Relaxed structures: ScCuO2

In ScCuO2, one Cu atom in 8 was replaced by Na, Nb or Ir. All runs used one cell of 32 atoms, in which the atoms and the lattice relaxed.

ScCuO2 (P63/mmc), relaxed in SG4 (VASP):
{"group": "P6_3/mmc", "cell": {"a": 3.206, "c": 11.334}, "sites": [["Cu", "2d", "1/3", "2/3", 0.75], ["O", "4f", "1/3", "2/3", 0.5894], ["Sc", "2a", 0, 0, 0]]}

Na substituting for Cu in ScCuO2 (P63/mmc), 1 in 8, relaxed in r2SCAN (our DFT code):
{"group": "P-6m2", "cell": {"a": 6.429, "c": 11.499}, "sites": [["Cu", "1f", "2/3", "1/3", 0.5], ["Cu", "3j", 0.5079, 0.0158, 0], ["Cu", "3k", 0.1799, 0.3598, 0.5], ["Na", "1a", 0, 0, 0], ["O", "2g", 0, 0, 0.1789], ["O", "2i", "2/3", "1/3", 0.3426], ["O", "6n", 0.1726, 0.3452, 0.3413], ["O", "6n", 0.5029, 0.0057, 0.1589], ["Sc", "2h", "1/3", "2/3", 0.2439], ["Sc", "6n", 0.331, 0.1655, 0.2568]]}

Na substituting for Cu in ScCuO2 (P63/mmc), 1 in 8, relaxed in PBEsol (our DFT code):
{"group": "P-6m2", "cell": {"a": 6.402, "c": 11.436}, "sites": [["Cu", "1f", "2/3", "1/3", 0.5], ["Cu", "3j", 0.5086, 0.0172, 0], ["Cu", "3k", 0.1825, 0.3651, 0.5], ["Na", "1a", 0, 0, 0], ["O", "2g", 0, 0, 0.1798], ["O", "2i", "2/3", "1/3", 0.3427], ["O", "6n", 0.1732, 0.3463, 0.3412], ["O", "6n", 0.5033, 0.0067, 0.1589], ["Sc", "2h", "1/3", "2/3", 0.2425], ["Sc", "6n", 0.3308, 0.1654, 0.2575]]}

Na substituting for Cu in ScCuO2 (P63/mmc), 1 in 8, relaxed in SG4 (VASP):
{"group": "P-6m2", "cell": {"a": 6.411, "c": 11.485}, "sites": [["Cu", "1f", "2/3", "1/3", 0.5], ["Cu", "3j", 0.5095, 0.019, 0], ["Cu", "3k", 0.1818, 0.3636, 0.5], ["Na", "1a", 0, 0, 0], ["O", "2g", 0, 0, 0.1796], ["O", "2i", "2/3", "1/3", 0.3427], ["O", "6n", 0.1731, 0.3461, 0.3411], ["O", "6n", 0.5034, 0.0067, 0.159], ["Sc", "2h", "1/3", "2/3", 0.2427], ["Sc", "6n", 0.3309, 0.1654, 0.2574]]}

Na substituting for Cu in ScCuO2 (P63/mmc), 1 in 8, relaxed in HSE06 (our DFT code):
{"group": "P-6m2", "cell": {"a": 6.439, "c": 11.514}, "sites": [["Cu", "1f", "2/3", "1/3", 0.5], ["Cu", "3j", 0.5037, 0.0073, 0], ["Cu", "3k", 0.1739, 0.3478, 0.5], ["Na", "1a", 0, 0, 0], ["O", "2g", 0, 0, 0.1783], ["O", "2i", "2/3", "1/3", 0.3415], ["O", "6n", 0.1714, 0.3428, 0.3408], ["O", "6n", 0.5018, 0.0035, 0.1596], ["Sc", "2h", "1/3", "2/3", 0.2465], ["Sc", "6n", 0.3311, 0.1655, 0.2557]]}

Nb substituting for Cu in ScCuO2 (P63/mmc), 1 in 8, spin-polarized, relaxed in r2SCAN (our DFT code):
{"group": "P-6m2", "cell": {"a": 6.435, "c": 11.507}, "sites": [["Cu", "1f", "2/3", "1/3", 0.5], ["Cu", "3j", 0.5085, 0.017, 0], ["Cu", "3k", 0.1674, 0.3348, 0.5], ["Nb", "1a", 0, 0, 0], ["O", "2g", 0, 0, 0.1678], ["O", "2i", "2/3", "1/3", 0.3427], ["O", "6n", 0.1675, 0.335, 0.3414], ["O", "6n", 0.5015, 0.0031, 0.164], ["Sc", "2h", "1/3", "2/3", 0.2465], ["Sc", "6n", 0.3382, 0.1691, 0.2559]]}

Nb substituting for Cu in ScCuO2 (P63/mmc), 1 in 8, spin-polarized, relaxed in PBEsol (our DFT code):
{"group": "P-6m2", "cell": {"a": 6.406, "c": 11.433}, "sites": [["Cu", "1f", "2/3", "1/3", 0.5], ["Cu", "3j", 0.5103, 0.0206, 0], ["Cu", "3k", 0.165, 0.3301, 0.5], ["Nb", "1a", 0, 0, 0], ["O", "2g", 0, 0, 0.1673], ["O", "2i", "2/3", "1/3", 0.3426], ["O", "6n", 0.1675, 0.335, 0.3412], ["O", "6n", 0.5015, 0.0031, 0.164], ["Sc", "2h", "1/3", "2/3", 0.246], ["Sc", "6n", 0.3385, 0.1692, 0.2559]]}

Nb substituting for Cu in ScCuO2 (P63/mmc), 1 in 8, spin-polarized, relaxed in HSE06 (our DFT code):
{"group": "P-6m2", "cell": {"a": 6.457, "c": 11.505}, "sites": [["Cu", "1f", "2/3", "1/3", 0.5], ["Cu", "3j", 0.5039, 0.0078, 0], ["Cu", "3k", 0.1666, 0.3332, 0.5], ["Nb", "1a", 0, 0, 0], ["O", "2g", 0, 0, 0.1672], ["O", "2i", "2/3", "1/3", 0.3416], ["O", "6n", 0.1668, 0.3335, 0.3405], ["O", "6n", 0.501, 0.0019, 0.1651], ["Sc", "2h", "1/3", "2/3", 0.2479], ["Sc", "6n", 0.3385, 0.1692, 0.2551]]}

Ir substituting for Cu in ScCuO2 (P63/mmc), 1 in 8, spin-polarized, relaxed in r2SCAN (our DFT code):
{"group": "P-6m2", "cell": {"a": 6.444, "c": 11.419}, "sites": [["Cu", "1f", "2/3", "1/3", 0.5], ["Cu", "3j", 0.5026, 0.0052, 0], ["Cu", "3k", 0.1663, 0.3325, 0.5], ["Ir", "1a", 0, 0, 0], ["O", "2g", 0, 0, 0.1657], ["O", "2i", "2/3", "1/3", 0.3413], ["O", "6n", 0.1668, 0.3336, 0.3403], ["O", "6n", 0.5011, 0.0023, 0.1628], ["Sc", "2h", "1/3", "2/3", 0.2474], ["Sc", "6n", 0.338, 0.169, 0.2531]]}

Ir substituting for Cu in ScCuO2 (P63/mmc), 1 in 8, spin-polarized, relaxed in PBEsol (our DFT code):
{"group": "P-6m2", "cell": {"a": 6.408, "c": 11.356}, "sites": [["Cu", "1f", "2/3", "1/3", 0.5], ["Cu", "3j", 0.5018, 0.0035, 0], ["Cu", "3k", 0.1668, 0.3336, 0.5], ["Ir", "1a", 0, 0, 0], ["O", "2g", 0, 0, 0.1665], ["O", "2i", "2/3", "1/3", 0.3412], ["O", "6n", 0.1669, 0.3339, 0.3403], ["O", "6n", 0.5009, 0.0017, 0.1625], ["Sc", "2h", "1/3", "2/3", 0.248], ["Sc", "6n", 0.3375, 0.1688, 0.2527]]}

Ir substituting for Cu in ScCuO2 (P63/mmc), 1 in 8, spin-polarized, relaxed in HSE06 (our DFT code):
{"group": "P-6m2", "cell": {"a": 6.46, "c": 11.428}, "sites": [["Cu", "1f", "2/3", "1/3", 0.5], ["Cu", "3j", 0.5016, 0.0031, 0], ["Cu", "3k", 0.1664, 0.3329, 0.5], ["Ir", "1a", 0, 0, 0], ["O", "2g", 0, 0, 0.1653], ["O", "2i", "2/3", "1/3", 0.3404], ["O", "6n", 0.1664, 0.3328, 0.3395], ["O", "6n", 0.5008, 0.0017, 0.1638], ["Sc", "2h", "1/3", "2/3", 0.2484], ["Sc", "6n", 0.3381, 0.169, 0.2526]]}
